Relaxed structures: TiTaGe2Si2

The amount of In in TiTaGe2Si2 was varied, by putting it in place of one Si atom (10-fold site) in cells of 36, 24 and 12 atoms. In each cell the atoms and the lattice relaxed.

TiTaGe2Si2 (C2), relaxed in WC (GPAW):
{"group": "C2", "cell": {"a": 4.885, "b": 8.447, "c": 4.987, "beta": 119.23}, "sites": [["Ge", "2a", 0, 0.16, 0], ["Ge", "2b", 0, 0.5846, 0.5], ["Si", "2a", 0, 0.8449, 0], ["Si", "2b", 0, 0.9109, 0.5], ["Ta", "2b", 0, 0.2522, 0.5], ["Ti", "2a", 0, 0.4974, 0]]}

In substituting for Si (10-fold site) in TiTaGe2Si2 (C2), 8.33% In, relaxed in r2SCAN (VASP):
36
Lattice="0 8.5371 0 7.4063 -4.2685 0.005 2.4627 -4.2685 -8.74" pbc="T T T"
Ti 4.926 -4.294 -8.735
Ge 2.463 -2.874 -8.731
Ge 4.919 1.35 -8.725
Ge 3.699 -3.581 -6.554
Ge 8.634 -3.537 -6.567
Ta 6.238 -2.154 -6.561
Si 8.634 -0.772 -6.555
In 3.699 -0.742 -6.554
Ta 3.699 2.232 -6.554
Ta 8.565 -6.423 -6.542
Si 6.17 -5.041 -6.547
Ge 6.169 0.731 -6.535
Ti 7.397 -4.281 -4.363
Ge 4.934 -2.874 -4.377
Si 7.413 -1.313 -4.364
Ge 2.478 1.35 -4.383
Si 4.946 2.966 -4.362
Ti 2.471 4.243 -4.372
Si 2.387 -1.35 -4.298
Ti 4.985 0.016 -4.274
Ge 7.401 1.34 -4.344
Ge 6.17 -3.537 -2.181
Ta 3.7 -2.123 -2.176
Si 1.216 -0.761 -2.171
Si 6.17 -0.792 -2.181
Ge 3.685 0.719 -2.177
Ta 1.235 2.146 -2.191
Ta 6.17 2.143 -2.181
Si 3.718 3.507 -2.197
Ge 1.25 4.988 -2.19
Ti 7.355 0.016 -0.089
Si 2.548 2.919 -0.069
Si 4.928 -1.313 0.001
Ge 4.94 1.34 -0.019
Si 7.395 2.966 0
Ti 4.944 4.256 0.001

In substituting for Si (10-fold site) in TiTaGe2Si2 (C2), 8.33% In, relaxed in PBEsol (VASP):
36
Lattice="0 8.4586 0 7.3711 -4.2293 0.0022 2.4542 -4.2293 -8.7258" pbc="T T T"
Ti 4.906 -4.25 -8.722
Ge 2.454 -2.835 -8.717
Ge 4.9 1.352 -8.712
Ge 8.594 -3.516 -6.558
Ta 6.207 -2.138 -6.552
Ta 8.531 -6.367 -6.533
Si 6.143 -4.983 -6.539
Ge 3.683 -3.552 -6.544
Si 8.595 -0.754 -6.546
In 3.683 -0.732 -6.544
Ge 6.144 0.714 -6.527
Ta 3.683 2.203 -6.544
Ti 7.364 -4.237 -4.358
Ge 4.913 -2.835 -4.371
Si 7.378 -1.318 -4.36
Ge 2.467 1.352 -4.375
Si 4.923 2.922 -4.358
Ti 2.46 4.209 -4.365
Si 2.38 -1.352 -4.296
Ti 4.961 0.02 -4.273
Ge 7.366 1.343 -4.339
Ge 6.142 -3.515 -2.18
Ta 3.683 -2.108 -2.174
Si 6.142 -0.77 -2.18
Si 1.212 -0.743 -2.166
Ge 3.669 0.703 -2.175
Ta 1.229 2.121 -2.188
Ta 6.142 2.121 -2.18
Si 3.701 3.487 -2.195
Ge 1.243 4.932 -2.187
Ti 7.323 0.02 -0.086
Si 2.532 2.877 -0.065
Si 4.905 -1.318 0
Ge 4.918 1.343 -0.02
Si 7.361 2.922 -0.002
Ti 4.92 4.221 -0.001

In substituting for Si (10-fold site) in TiTaGe2Si2 (C2), 12.5% In, relaxed in r2SCAN (VASP):
24
Lattice="4.9635 -4.2743 -4.3788 -4.9635 -4.2743 4.3788 -4.9656 4.2743 -4.3809" pbc="T T T"
Ta 1.24 -2.044 -6.57
Si -1.212 -0.763 -6.557
Ge -4.953 -2.865 -4.361
Ge 0.031 -2.941 -4.411
Si -2.39 -1.37 -4.442
Ti 0.006 -0.012 -4.37
Ti 2.548 -4.251 -4.282
Ge -2.516 1.334 -4.349
Ta 1.241 -6.396 -2.19
Si -1.272 -5.037 -2.204
Ge -3.724 -3.591 -2.191
Ge 1.241 -3.561 -2.19
Ta -6.279 -2.172 -2.177
Ta -1.169 -2.172 -2.205
In -3.724 -0.746 -2.191
Ge -6.215 0.72 -2.222
Ge -1.233 0.72 -2.159
Ti -0.067 -4.251 -0.098
Si -2.488 -5.572 0.006
Ge -2.495 -2.865 -0.021
Si 0.005 -1.298 -0.007
Ti -7.453 -0.012 -0.011
Si -5.058 -1.37 0.06
Si -3.723 -5.052 2.189

In substituting for Si (10-fold site) in TiTaGe2Si2 (C2), 12.5% In, relaxed in PBEsol (VASP):
24
Lattice="4.9414 -4.2361 -4.3713 -4.9414 -4.2361 4.3713 -4.9405 4.2361 -4.3701" pbc="T T T"
Ta 1.236 -2.032 -6.556
Si -1.206 -0.745 -6.544
Ge 0.032 -2.898 -4.4
Ge -4.93 -2.826 -4.35
Si -2.381 -1.372 -4.428
Ti 0.007 -0.009 -4.362
Ti 2.535 -4.21 -4.279
Ge -2.502 1.338 -4.341
Ta 1.235 -6.343 -2.186
Si -1.263 -4.982 -2.198
Ge -3.705 -3.561 -2.185
Ge 1.235 -3.543 -2.186
Ta -6.245 -2.153 -2.17
Ta -1.166 -2.153 -2.2
In -3.705 -0.734 -2.185
Ge -6.187 0.705 -2.214
Ge -1.224 0.705 -2.156
Ti -0.064 -4.21 -0.092
Si -2.474 -5.54 0.007
Ge -2.481 -2.826 -0.019
Si 0.004 -1.304 -0.006
Ti -7.418 -0.009 -0.007
Si -5.03 -1.372 0.058
Si -3.706 -4.993 2.186

In substituting for Si (10-fold site) in TiTaGe2Si2 (C2), 25% In, relaxed in r2SCAN (VASP):
12
Lattice="-5.0243 0 0.0031 -0.0026 -4.3155 4.4063 -0.0026 4.3155 4.4063" pbc="T T T"
Ti -2.444 0.042 0.098
Ta -3.769 -2.062 2.206
Si -1.257 -0.776 2.204
Ge -3.769 0.683 2.206
Ta -1.257 2.04 2.204
Ti -0.071 0.042 4.31
Ge -4.98 -2.914 4.395
Si -2.418 -1.372 4.352
Ge -2.561 1.401 4.423
Si -0.099 2.944 4.462
In -3.772 -0.745 6.612
Ge -1.26 0.717 6.61

In substituting for Si (10-fold site) in TiTaGe2Si2 (C2), 25% In, relaxed in PBEsol (VASP):
12
Lattice="-4.9963 0 0.0029 -0.0023 -4.2756 4.3969 -0.0023 4.2756 4.3969" pbc="T T T"
Ti -2.435 0.039 0.093
Ta -3.748 -2.048 2.201
Si -1.25 -0.759 2.199
Ge -3.748 0.674 2.201
Ta -1.25 2.029 2.199
Si -2.41 -1.372 4.346
Ti -0.065 0.039 4.306
Ge -4.956 -2.876 4.387
Ge -2.544 1.4 4.411
Si -0.093 2.904 4.449
In -3.751 -0.734 6.597
Ge -1.253 0.703 6.596

In substituting for Si (10-fold site) in TiTaGe2Si2 (C2), 25% In, relaxed in WC (GPAW):
12
Lattice="-5.0077 0 0.0017 -0.0013 -4.2863 4.402 -0.0013 4.2863 4.402" pbc="T T T"
Ti -2.44 0.038 0.092
Ta -3.756 -2.053 2.202
Si -1.253 -0.759 2.201
Ge -3.756 0.677 2.202
Ta -1.253 2.036 2.201
Ti -0.065 0.038 4.311
Ge -4.966 -2.882 4.391
Si -2.415 -1.376 4.351
Ge -2.548 1.404 4.416
Si -0.092 2.91 4.454
In -3.758 -0.734 6.604
Ge -1.254 0.701 6.603
